Relaxed structures from a DFT study of interstitial Si in ZnInGaO4 (R3m)

They can include metastable forms and reference structures, such as a clean host or a free molecule. Learned potentials proposed many of the starting structures, and made any amorphous part.

A periodic cell (Ga9In9O36SiZn9, charge +2), relaxed in r2SCAN:
64
Lattice="-4.966 -8.6013 0 4.966 -8.6013 0 -1.6553 -4.7785 8.5883" pbc="T T T"
Zn -4.765 -8.537 0.129
Zn -1.623 -3.1 0.124
Zn 1.455 -8.494 0.162
O 3.314 -9.572 0.386
O 0.02 -15.211 0.512
O 1.583 -12.508 0.508
O -1.648 -12.442 0.518
O -1.661 -6.696 0.474
O -3.219 -9.611 0.583
O -0.078 -9.617 0.58
O 1.661 -6.607 0.583
O 0.083 -3.891 0.583
O -0.019 -17.219 2.388
Ga -0.086 -15.323 2.38
Ga 1.627 -12.352 2.377
O 3.303 -11.463 2.384
O 1.661 -8.614 2.402
Ga -1.569 -6.749 2.351
O -1.656 -14.346 2.54
Ga -1.654 -12.436 2.489
O -3.294 -11.488 2.544
O -0.002 -11.477 2.533
Ga -3.277 -9.584 2.52
Ga -0.017 -9.581 2.538
Ga 3.304 -9.566 2.497
Ga 1.659 -6.676 2.541
Ga 0.031 -3.851 2.52
O 1.678 -14.36 2.606
O -1.636 -8.59 2.56
O -0.008 -5.77 2.558
O 0.198 -15.214 4.347
O 1.675 -12.648 4.344
O -1.648 -18.178 4.427
Si 1.666 -14.351 4.383
O -1.628 -12.451 4.447
O -5.014 -12.441 4.433
O -3.331 -9.525 4.433
O -1.838 -6.595 4.395
O -3.305 -15.315 4.469
O 0.013 -9.57 4.467
In 0.017 -17.225 5.541
In -1.662 -14.316 5.538
In -3.308 -11.48 5.472
In -0.03 -11.49 5.54
In 3.326 -11.493 5.54
In -1.675 -8.618 5.53
In 1.657 -8.616 5.514
In -0.006 -5.728 5.532
O -1.612 -16.236 6.526
O -3.326 -13.373 6.549
O 1.657 -10.574 6.529
O -4.958 -10.53 6.519
O -1.677 -10.519 6.55
O -0.041 -7.635 6.548
O -0.251 -13.248 6.772
O -3.311 -7.923 6.756
O -1.427 -4.659 6.759
In 1.637 -14.339 6.853
Zn -4.949 -10.544 8.422
Zn -1.688 -16.252 8.497
Zn -3.302 -13.413 8.476
Zn -1.627 -10.52 8.477
Zn 1.634 -10.501 8.498
Zn 0.011 -7.663 8.531

A periodic cell (Ga9In9O36SiZn9, charge +4), relaxed in r2SCAN:
64
Lattice="-4.966 -8.6013 0 4.966 -8.6013 0 -1.6553 -4.7785 8.5883" pbc="T T T"
Zn -1.689 -14.285 0.014
Zn -0.067 -11.476 0.012
Zn -4.737 -8.523 0.209
Zn 1.419 -8.47 0.201
Zn -1.616 -3.126 0.196
O 3.299 -9.556 0.281
O 0 -15.251 0.517
O 1.613 -12.458 0.516
O -1.649 -6.699 0.52
O -1.701 -12.404 0.593
O -3.251 -9.628 0.608
O -0.063 -9.58 0.556
O 1.636 -6.632 0.557
O 0.084 -3.85 0.608
O -0.054 -17.254 2.381
Ga -0.09 -15.315 2.439
Ga 1.627 -12.341 2.436
O 3.323 -11.403 2.378
O 1.702 -8.633 2.387
Ga -1.585 -6.736 2.424
O -1.678 -14.322 2.492
O 1.645 -14.334 2.538
O -0.027 -11.463 2.493
Ga -0.014 -9.571 2.541
O -1.659 -8.621 2.542
Ga 1.655 -6.678 2.542
O 0.011 -5.728 2.545
Ga -1.664 -12.424 2.552
Ga -3.3 -9.573 2.586
Ga 0.012 -3.832 2.586
Ga 3.298 -9.555 2.718
O -3.313 -11.473 2.765
O -0.1 -15.39 4.401
O 1.687 -12.291 4.399
O -1.583 -6.738 4.414
O -3.3 -15.352 4.465
O 0.054 -9.542 4.464
O -1.661 -18.16 4.567
O -1.547 -12.491 4.555
O -3.35 -9.428 4.551
O -0.137 -3.86 4.552
In 1.63 -14.322 4.687
In -1.686 -14.378 5.545
In -3.315 -11.471 5.489
In 0.019 -11.426 5.543
In -1.612 -8.609 5.503
In 0.024 -5.774 5.503
In -0.029 -17.194 5.642
In 3.285 -11.455 5.645
In 1.649 -8.602 5.617
O -1.646 -16.219 6.639
O -3.333 -13.386 6.572
O -4.954 -10.523 6.604
O -1.665 -10.496 6.57
O 1.633 -10.54 6.64
O -0.043 -7.625 6.595
O 0.308 -13.564 6.671
O -3.316 -7.296 6.712
O -1.971 -4.958 6.708
Si 1.644 -14.336 7.264
Zn -3.326 -13.397 8.533
Zn -4.948 -10.536 8.541
Zn -1.654 -10.5 8.531
Zn 0.009 -7.659 8.541

A periodic cell (Ga9In9O36SiZn9), relaxed in r2SCAN:
64
Lattice="-4.966 -8.6013 0 4.966 -8.6013 0 -1.6553 -4.7785 8.5883" pbc="T T T"
Zn -4.768 -8.546 0.138
Zn -1.617 -3.086 0.133
Zn 1.463 -8.502 0.178
O 3.312 -9.57 0.38
O 0.027 -15.209 0.508
O 1.586 -12.513 0.508
O -1.644 -12.441 0.517
O -1.662 -6.697 0.48
O -3.214 -9.631 0.577
O -0.083 -9.618 0.577
O 1.657 -6.604 0.579
O 0.099 -3.893 0.578
O -0.009 -17.217 2.367
Ga -0.08 -15.317 2.384
Ga 1.628 -12.36 2.384
O 3.31 -11.47 2.363
O 1.654 -8.611 2.391
Ga -1.579 -6.742 2.367
O -1.661 -14.342 2.516
Ga -1.654 -12.435 2.486
O -0.007 -11.477 2.518
Ga -3.279 -9.586 2.518
Ga -0.019 -9.578 2.535
Ga 3.304 -9.565 2.49
O -1.642 -8.592 2.547
Ga 1.656 -6.679 2.536
Ga 0.033 -3.848 2.519
O 1.666 -14.354 2.63
O -3.292 -11.489 2.561
O -0.008 -5.764 2.557
O 0.167 -15.232 4.326
O 1.677 -12.616 4.326
O -1.649 -18.174 4.42
O -1.618 -12.459 4.44
O -5.02 -12.442 4.432
O -3.332 -9.518 4.43
O -1.823 -6.608 4.356
O -3.302 -15.316 4.463
Si 1.662 -14.351 4.454
O 0.013 -9.567 4.463
In 0.022 -17.224 5.55
In -1.663 -14.311 5.54
In -3.307 -11.481 5.462
In -0.034 -11.492 5.535
In 3.327 -11.495 5.547
In -1.679 -8.625 5.529
In 1.656 -8.613 5.536
In -0.001 -5.722 5.525
O -1.607 -16.224 6.537
O -3.325 -13.368 6.549
O 1.649 -10.584 6.538
O -4.951 -10.536 6.519
O -1.68 -10.525 6.549
O -0.052 -7.627 6.542
In 1.626 -14.333 6.848
O -0.293 -13.221 6.804
O -3.303 -7.957 6.778
O -1.393 -4.649 6.78
Zn -4.944 -10.543 8.419
Zn -1.679 -16.253 8.503
Zn -3.305 -13.412 8.477
Zn -1.634 -10.523 8.476
Zn 1.638 -10.503 8.504
Zn 0.022 -7.674 8.512

A periodic cell (Ga9In9O36SiZn9, charge +1, atomic moments summing to 0.8 μB), relaxed in r2SCAN:
64
Lattice="-4.966 -8.6013 0 4.966 -8.6013 0 -1.6553 -4.7785 8.5883" pbc="T T T"
Zn 1.585 -8.546 0.026
Zn 3.228 -5.699 0.026
O 1.621 -12.404 0.093
Zn -0.177 -11.365 0.196
Zn -3.28 -5.89 0.185
Zn -1.504 -2.815 0.185
O -0.06 -15.301 0.514
O -3.317 -9.554 0.511
O 3.289 -9.501 0.514
O -1.734 -12.41 0.582
O -0.051 -9.494 0.581
O -1.588 -6.709 0.602
O 1.591 -6.652 0.573
O 0.051 -3.873 0.603
O 1.667 -14.218 2.333
O 3.217 -11.534 2.334
Ga -0.04 -15.157 2.418
O 0.046 -11.493 2.397
Ga -3.24 -9.597 2.414
Ga 3.176 -9.587 2.417
O -0.03 -17.185 2.495
O -1.719 -14.304 2.461
O -3.339 -11.481 2.526
O -1.658 -8.569 2.525
O 1.599 -8.559 2.46
Ga 1.622 -6.669 2.537
Ga -1.688 -12.413 2.556
Ga -0.025 -9.531 2.555
Ga -1.662 -6.677 2.568
Ga -0.014 -3.823 2.569
O -0.021 -5.721 2.724
Ga 1.629 -12.407 2.79
O 0.027 -15.045 4.343
O 3.112 -9.701 4.343
O -3.191 -9.625 4.37
O -3.236 -15.333 4.523
O -1.628 -12.394 4.477
O -5.033 -12.295 4.525
O -0.01 -9.593 4.476
O -1.8 -6.695 4.524
In -0.049 -17.172 4.587
O 1.642 -12.414 4.621
In -3.311 -11.447 5.521
In -1.673 -8.609 5.521
In -0.02 -5.722 5.483
In -1.655 -14.306 5.558
In -0.031 -11.448 5.644
In 1.631 -8.613 5.558
In 1.614 -14.337 5.686
In 3.292 -11.429 5.686
O -3.34 -13.35 6.57
O -1.718 -10.474 6.606
O -0.04 -7.633 6.57
O -1.647 -4.782 6.614
O -0.049 -13.39 6.658
O 1.641 -10.462 6.658
O -1.518 -16.325 6.783
O -4.969 -10.293 6.788
O -3.502 -7.753 6.789
Si -0.035 -17.182 7.016
Zn -3.321 -13.354 8.528
Zn -1.672 -10.503 8.546
Zn -0.027 -7.65 8.528
Zn -1.655 -4.778 8.55

A periodic cell (Ga9In9O36SiZn9, charge +3, atomic moments summing to 0.7 μB), relaxed in r2SCAN:
64
Lattice="-4.966 -8.6013 0 4.966 -8.6013 0 -1.6553 -4.7785 8.5883" pbc="T T T"
Zn 1.596 -8.537 0.008
Zn 3.225 -5.714 0.008
Zn -0.242 -11.328 0.191
Zn -3.285 -5.968 0.188
Zn -1.438 -2.772 0.189
O 1.625 -12.406 0.265
O -0.061 -15.301 0.506
O -3.327 -9.548 0.513
O -0.044 -9.485 0.549
O 3.289 -9.499 0.506
O -1.738 -12.422 0.55
O -1.585 -6.7 0.599
O 1.599 -6.656 0.584
O 0.045 -3.879 0.6
Ga -0.045 -15.184 2.428
O 1.653 -14.249 2.364
O 0.03 -11.484 2.377
O 3.237 -11.507 2.365
Ga -3.263 -9.584 2.418
Ga 3.197 -9.569 2.428
O -0.036 -17.181 2.525
O -1.702 -14.307 2.483
Ga -1.689 -12.414 2.536
O -3.335 -11.469 2.534
Ga -0.024 -9.53 2.535
O -1.666 -8.578 2.534
O 1.609 -8.572 2.482
Ga 1.631 -6.674 2.544
Ga -1.659 -6.681 2.578
Ga -0.008 -3.824 2.578
Ga 1.627 -12.405 2.719
O -0.018 -5.723 2.745
O 0.014 -15.131 4.39
O -3.26 -9.585 4.407
O 3.181 -9.647 4.39
O -3.224 -15.34 4.543
O -1.621 -12.388 4.459
O -5.026 -12.283 4.54
O -0.012 -9.602 4.459
O -1.807 -6.706 4.54
O 1.631 -12.409 4.567
In -0.055 -17.169 4.67
In -1.66 -14.276 5.54
In -3.292 -11.457 5.501
In -1.655 -8.621 5.501
In 1.603 -8.625 5.54
In -0.02 -5.721 5.487
In 1.614 -14.309 5.646
In -0.027 -11.451 5.62
In 3.268 -11.444 5.645
O -0.042 -13.39 6.636
O -3.341 -13.344 6.567
O -1.718 -10.474 6.592
O 1.645 -10.469 6.636
O -0.044 -7.634 6.567
O -1.659 -4.775 6.602
O -1.362 -16.414 6.662
O -4.983 -10.151 6.704
O -3.631 -7.81 6.706
Si -0.023 -17.188 7.246
Zn -3.333 -13.348 8.527
Zn -1.657 -10.512 8.537
Zn -0.037 -7.643 8.528
Zn -1.658 -4.777 8.538

A periodic cell (Ga9In9O36SiZn9, charge +2), relaxed in r2SCAN:
64
Lattice="-4.966 -8.6013 0 4.966 -8.6013 0 -1.6553 -4.7785 8.5883" pbc="T T T"
Si -1.584 -14.366 0.046
Zn 0.074 -11.472 0.012
Zn 1.705 -8.644 0.01
Zn -3.258 -11.205 0.142
Zn -0.191 -5.887 0.144
O -0.21 -15.162 0.419
O 0.109 -3.87 0.436
O -1.608 -12.741 0.453
O 1.723 -12.421 0.521
O 3.349 -9.6 0.523
O 1.961 -6.552 0.452
O 0.003 -9.546 0.556
O -3.293 -9.372 0.586
O -1.797 -6.774 0.588
O -3.223 -11.453 2.308
O 0.041 -5.796 2.31
O -0.012 -17.134 2.438
O 1.598 -14.343 2.439
O -0.004 -11.495 2.416
O 1.686 -8.563 2.415
O -1.622 -14.342 2.465
Ga 1.699 -12.425 2.491
O 3.384 -11.498 2.473
Ga 0.038 -9.566 2.511
Ga 3.34 -9.576 2.493
Ga -3.318 -9.511 2.529
Ga -1.689 -6.688 2.533
Ga 0.068 -3.847 2.478
Ga -1.625 -12.443 2.588
Ga 1.698 -6.686 2.586
Ga 0 -15.281 2.68
O -1.623 -8.607 2.7
O -4.872 -12.466 4.4
O -3.387 -9.633 4.442
O -1.617 -6.569 4.445
O -1.649 -18.182 4.466
O -3.294 -15.258 4.483
O -1.664 -12.436 4.484
O 1.69 -12.403 4.465
O 0.109 -9.607 4.502
O 0.011 -15.287 4.563
In -1.693 -8.568 5.213
In 3.387 -11.501 5.448
In 0.015 -11.546 5.475
In 1.74 -8.557 5.477
In 0.013 -17.216 5.625
In -1.631 -14.337 5.633
In 1.682 -14.325 5.625
In -3.304 -11.482 5.578
In 0.027 -5.714 5.578
O -3.213 -7.691 6.535
O -1.655 -16.263 6.646
O -3.293 -13.376 6.606
O 0.025 -13.352 6.645
O -4.981 -10.552 6.606
O 0.054 -7.663 6.65
O -1.619 -4.73 6.606
O -1.603 -10.53 6.65
O 1.561 -10.446 6.944
Zn -0.255 -9.396 7.474
Zn -3.259 -13.391 8.529
Zn -3.247 -7.668 8.501
Zn -0.043 -19.087 8.564
Zn 3.275 -13.347 8.562

A periodic cell (Ga9In9O36SiZn9, charge +2), relaxed in r2SCAN:
64
Lattice="-4.966 -8.6013 0 4.966 -8.6013 0 -1.6553 -4.7785 8.5883" pbc="T T T"
Zn -3.238 -11.573 0.025
Zn 0.1 -5.794 0.024
Si -1.564 -8.685 0.063
Zn 1.745 -14.128 0.163
Zn 4.81 -8.817 0.166
O -0.189 -9.481 0.431
O 0.137 -15.394 0.454
O -1.59 -12.523 0.536
O -2.985 -9.474 0.472
O -1.583 -7.06 0.474
O 1.749 -6.741 0.536
O 1.699 -12.293 0.606
O 3.199 -9.696 0.606
O 0.023 -3.869 0.57
O 0.064 -17.319 2.331
O 1.767 -14.373 2.327
O -3.259 -11.486 2.425
O 0.017 -5.814 2.434
Ga 0.091 -15.369 2.494
O -1.56 -14.42 2.493
Ga -1.604 -12.496 2.505
O 0.01 -11.453 2.455
O -1.601 -8.664 2.483
O 1.621 -8.662 2.451
Ga 1.718 -6.743 2.504
Ga 0.058 -3.885 2.526
Ga 1.671 -12.43 2.551
Ga -3.247 -9.611 2.609
Ga 3.3 -9.608 2.552
Ga -1.602 -6.764 2.608
O 3.366 -11.527 2.719
Ga 0.022 -9.599 2.697
O 0.119 -15.386 4.415
O -1.595 -18.089 4.463
O -3.254 -15.324 4.48
O 1.602 -12.552 4.462
O -4.834 -12.526 4.517
O -1.627 -12.5 4.479
O -3.272 -9.58 4.502
O -1.641 -6.755 4.502
O 0.036 -9.605 4.578
In 3.296 -11.488 5.231
In -1.553 -14.424 5.457
In -3.202 -11.479 5.495
In 0.038 -5.864 5.492
In 0.05 -17.233 5.594
In 1.684 -14.403 5.596
In 0.035 -11.534 5.643
In -1.607 -8.657 5.647
In 1.705 -8.643 5.645
O -1.596 -16.25 6.622
O 0.007 -13.472 6.623
O 1.777 -10.612 6.554
O -3.269 -7.696 6.62
O -4.885 -10.58 6.668
O -1.633 -10.582 6.659
O 0.047 -7.67 6.66
O -1.579 -4.85 6.666
O -3.393 -13.36 6.961
Zn -5.205 -12.309 7.492
Zn -3.217 -19.195 8.52
Zn -3.235 -7.711 8.541
Zn -1.662 -16.269 8.579
Zn -0.013 -13.41 8.581

A periodic cell (Ga9In9O36SiZn9, charge +4), relaxed in r2SCAN:
64
Lattice="-4.966 -8.6013 0 4.966 -8.6013 0 -1.6553 -4.7785 8.5883" pbc="T T T"
Zn -3.236 -11.58 0.02
Zn 0.105 -5.79 0.019
Si -1.575 -8.678 0.07
Zn 1.74 -14.124 0.172
Zn 4.804 -8.815 0.176
O 0.152 -15.403 0.442
O -0.199 -9.475 0.427
O -1.588 -12.521 0.54
O -3.006 -9.46 0.467
O -1.605 -7.048 0.47
O 1.748 -6.743 0.539
O 1.696 -12.294 0.608
O 3.196 -9.693 0.609
O 0.021 -3.867 0.572
O 0.064 -17.317 2.337
O 1.765 -14.374 2.334
O -3.258 -11.487 2.432
O 0.019 -5.813 2.439
Ga 0.097 -15.373 2.492
O -1.55 -14.425 2.485
Ga -1.6 -12.497 2.504
O 0.014 -11.454 2.468
O -1.604 -8.662 2.481
O 1.624 -8.664 2.465
Ga 1.72 -6.745 2.502
Ga 0.057 -3.884 2.528
Ga 1.673 -12.429 2.553
Ga -3.25 -9.611 2.613
Ga 3.299 -9.61 2.554
Ga -1.603 -6.761 2.611
O 3.368 -11.528 2.717
Ga 0.021 -9.599 2.695
O 0.128 -15.392 4.41
O -1.587 -18.102 4.467
O -3.25 -15.311 4.48
O 1.616 -12.554 4.465
O -4.841 -12.523 4.525
O -1.635 -12.51 4.48
O -3.275 -9.587 4.506
O -1.637 -6.751 4.505
O 0.035 -9.606 4.578
In 3.297 -11.49 5.239
In -1.536 -14.432 5.436
In -3.203 -11.483 5.498
In 0.04 -5.862 5.494
In 0.052 -17.238 5.59
In 1.689 -14.403 5.591
In 0.038 -11.536 5.633
In -1.607 -8.658 5.645
In 1.709 -8.644 5.634
O -1.594 -16.248 6.61
O 0.007 -13.474 6.611
O 1.78 -10.612 6.551
O -3.269 -7.695 6.618
O -4.891 -10.592 6.675
O -1.632 -10.587 6.653
O 0.052 -7.669 6.654
O -1.572 -4.84 6.672
O -3.422 -13.343 6.966
Zn -5.197 -12.317 7.502
Zn -3.218 -19.194 8.517
Zn -3.239 -7.709 8.542
Zn -1.663 -16.264 8.572
Zn -0.018 -13.411 8.573

A periodic cell (Ga9In9O36SiZn9, charge +3, atomic moments summing to 0.8 μB), relaxed in r2SCAN:
64
Lattice="-4.966 -8.6013 0 4.966 -8.6013 0 -1.6553 -4.7785 8.5883" pbc="T T T"
Zn -0.03 -17.171 0.056
Zn 3.281 -11.423 0.05
Zn -1.646 -8.894 0.096
Zn 0.342 -5.54 0.092
Si 1.529 -14.245 0.155
O 0.162 -15.1 0.496
O 1.585 -12.633 0.493
O -1.695 -12.395 0.541
O -2.024 -6.476 0.508
O -3.367 -9.585 0.57
O 0.073 -9.575 0.599
O 3.295 -9.526 0.593
O 1.747 -6.724 0.605
O 0.009 -3.721 0.564
O -0.025 -17.103 2.415
O 1.622 -14.294 2.441
Ga -1.589 -12.447 2.443
O 0.043 -11.461 2.444
O 3.227 -11.463 2.412
O -1.643 -8.525 2.374
O -0.041 -5.755 2.359
O -1.619 -14.35 2.458
Ga -3.334 -9.451 2.481
Ga -0.093 -3.827 2.473
O -3.318 -11.449 2.599
Ga 0.022 -9.541 2.569
Ga 3.308 -9.535 2.562
Ga -1.681 -6.652 2.63
Ga 1.673 -6.688 2.574
Ga -0.007 -15.251 2.7
Ga 1.633 -12.402 2.694
O 1.669 -8.59 2.666
O -1.518 -12.484 4.407
O -3.336 -9.405 4.44
O -0.14 -3.859 4.431
O -1.542 -18.205 4.533
O -3.321 -15.187 4.5
O -0.077 -9.573 4.496
O -1.685 -6.652 4.523
O 0.02 -15.276 4.574
O 1.668 -12.422 4.568
In -3.29 -11.476 4.752
In 1.655 -8.584 5.479
In -1.649 -14.322 5.615
In 0.009 -11.454 5.609
In -1.667 -8.568 5.606
In -0.018 -5.712 5.614
In -0.006 -17.172 5.671
In 1.655 -14.316 5.668
In 3.298 -11.453 5.667
O -1.697 -16.241 6.63
O -0.023 -13.346 6.647
O 1.649 -10.455 6.624
O 0.016 -7.635 6.581
O -3.309 -13.353 6.716
O -1.625 -10.478 6.73
O -3.319 -7.653 6.687
O -1.638 -4.739 6.69
O -5.022 -10.459 7.026
Zn -3.226 -11.463 7.224
Zn 0 -7.62 8.505
Zn -3.292 -19.081 8.571
Zn -1.684 -16.241 8.579
Zn 0.018 -13.372 8.58

A periodic cell (Ga25In25O100SiZn25, charge +3, atomic moments summing to 0.7 μB), relaxed in r2SCAN:
176
Lattice="-8.2766 -4.7785 8.5883 0 9.557 8.5883 -8.2766 4.7785 -8.5883" pbc="T T T"
Ga -6.619 3.822 -6.069
Ga -9.93 3.856 -6.058
Ga -8.302 6.674 -6.058
O -8.276 4.78 -6.017
O -6.591 3.806 -4.123
O -8.311 6.654 -4.05
O -9.918 3.873 -4.05
In -6.614 1.9 -3.054
In -3.312 1.913 -3.066
In -11.642 4.698 -3.147
In -8.216 4.745 -3.075
In -4.952 4.78 -3.054
In -9.888 7.735 -3.148
In -13.274 1.888 -3.038
In -9.928 1.899 -3.042
In -6.608 7.649 -3.042
In -8.272 10.554 -3.037
O -11.605 2.871 -1.988
O -8.279 2.883 -1.984
O -4.965 2.867 -2.005
O -6.636 5.729 -1.983
O -8.288 8.616 -1.988
O -10.096 5.83 -1.664
Zn -4.959 2.864 -0.069
Zn -13.263 0.01 0.015
Zn -6.63 0.025 -0.009
Zn -3.317 0.032 -0.045
Zn -11.584 2.815 -0.025
Zn -8.299 2.836 -0.029
Zn -1.685 2.858 -0.045
Si -9.888 5.71 0.016
Zn -3.336 5.73 -0.008
Zn -6.605 5.771 -0.029
Zn -8.23 8.625 -0.026
Zn -6.64 11.482 0.015
Zn -13.44 5.558 0.179
Zn -11.534 8.863 0.178
O -8.509 4.913 0.366
O -6.62 1.963 0.549
O -5.01 4.753 0.549
O -11.309 4.933 0.453
O -9.923 7.329 0.455
O -9.938 1.918 0.553
O -3.339 1.929 0.592
O -13.263 1.956 0.554
O -6.63 7.648 0.553
O -8.326 10.508 0.555
O -11.599 2.933 2.413
O -8.292 2.95 2.412
O -13.22 5.674 2.354
O -6.7 5.707 2.412
O -11.522 8.614 2.354
O -8.338 8.581 2.415
Ga -8.284 -0.953 2.521
Ga -11.591 -0.947 2.521
Ga -4.993 -0.934 2.514
O -13.248 0.02 2.492
O -9.934 0.025 2.502
O -6.639 0.027 2.489
Ga -13.255 1.922 2.531
Ga -9.942 1.931 2.529
Ga -6.657 1.924 2.488
Ga -3.314 1.914 2.526
Ga -4.994 4.804 2.488
Ga -1.686 4.793 2.514
O -9.915 5.725 2.512
O -3.342 5.737 2.49
Ga -13.195 7.619 2.541
Ga -6.643 7.646 2.529
Ga -3.315 7.651 2.521
O -4.988 8.591 2.502
Ga -8.291 10.519 2.531
Ga -4.975 10.512 2.521
O -6.641 11.464 2.491
O -3.322 0.015 2.612
O -14.934 2.831 2.585
O -1.672 2.871 2.612
Ga -14.955 4.733 2.58
Ga -11.575 10.587 2.58
O -9.917 11.52 2.585
O -4.979 2.875 2.667
Ga -11.565 4.783 2.656
Ga -8.291 4.788 2.705
Ga -9.924 7.625 2.655
O -11.589 -0.95 4.459
O -8.3 -0.968 4.461
O -5.041 -0.96 4.477
O -13.215 1.93 4.476
O -6.73 1.881 4.454
O -9.939 1.956 4.465
O -14.877 4.806 4.491
O -11.586 4.803 4.54
O -1.688 4.848 4.477
O -4.993 4.889 4.454
O -13.185 7.614 4.453
O -9.952 7.634 4.539
O -6.662 7.631 4.466
O -3.311 7.674 4.461
O -11.599 10.483 4.491
O -8.278 10.482 4.476
O -4.971 10.513 4.459
O -3.303 1.908 4.573
O -8.288 4.786 4.583
In -5.076 2.931 5.238
In -8.293 -2.88 5.526
In -9.948 -0.002 5.527
In -6.68 -0.021 5.548
In -3.321 5.796 5.548
In -14.893 8.6 5.549
In -4.971 8.618 5.527
In -1.652 8.623 5.526
In -11.593 2.863 5.606
In -8.308 2.859 5.64
In -13.246 5.742 5.636
In -6.629 5.767 5.641
In -11.595 8.602 5.635
In -8.276 8.609 5.605
In -9.943 5.742 5.689
O -9.941 -1.916 6.593
O -6.644 -1.923 6.599
O -11.589 0.944 6.615
O -8.294 0.933 6.627
O -13.26 3.816 6.633
O -6.56 3.788 6.586
O -14.907 6.71 6.627
O -4.954 6.717 6.627
O -1.656 6.716 6.599
O -13.263 9.556 6.626
O -9.934 9.576 6.633
O -6.612 9.565 6.614
O -3.311 9.568 6.593
O -4.949 0.923 6.678
O -9.947 3.811 6.668
O -3.273 3.826 6.679
O -11.605 6.701 6.671
O -8.273 6.71 6.668
Zn -3.612 2.086 7.464
Zn -6.69 -1.999 8.549
Zn -1.613 6.794 8.549
Zn -8.355 0.938 8.591
Zn -13.232 3.833 8.603
Zn -9.927 3.813 8.643
Zn -6.59 3.806 8.564
Zn -11.598 6.697 8.646
Zn -8.265 6.692 8.643
Zn -4.988 6.77 8.591
Zn -9.935 9.544 8.602
O -4.844 2.798 9.038
O -8.237 2.845 9.129
O -11.597 2.854 9.145
O -13.269 5.737 9.145
O -9.93 5.734 9.144
O -6.581 5.713 9.129
O -14.927 8.618 9.149
O -11.602 8.624 9.145
O -8.269 8.617 9.145
O -8.336 -2.882 9.168
O -6.756 -0.113 9.192
O -9.978 -0.032 9.156
O -3.279 5.91 9.193
O -4.961 8.659 9.156
O -1.672 8.661 9.168
O -6.549 3.783 11.017
O -8.298 0.95 11.109
Ga -8.255 2.862 11.104
O -9.916 3.811 11.065
Ga -9.931 5.734 11.105
Ga -6.605 5.719 11.104
O -11.593 6.694 11.074
O -8.258 6.683 11.065
O -4.97 6.714 11.11
O -8.25 2.888 13.044
O -9.936 5.737 13.038
O -6.625 5.703 13.044
O -8.28 4.781 15.185
Zn -8.286 4.785 17.139
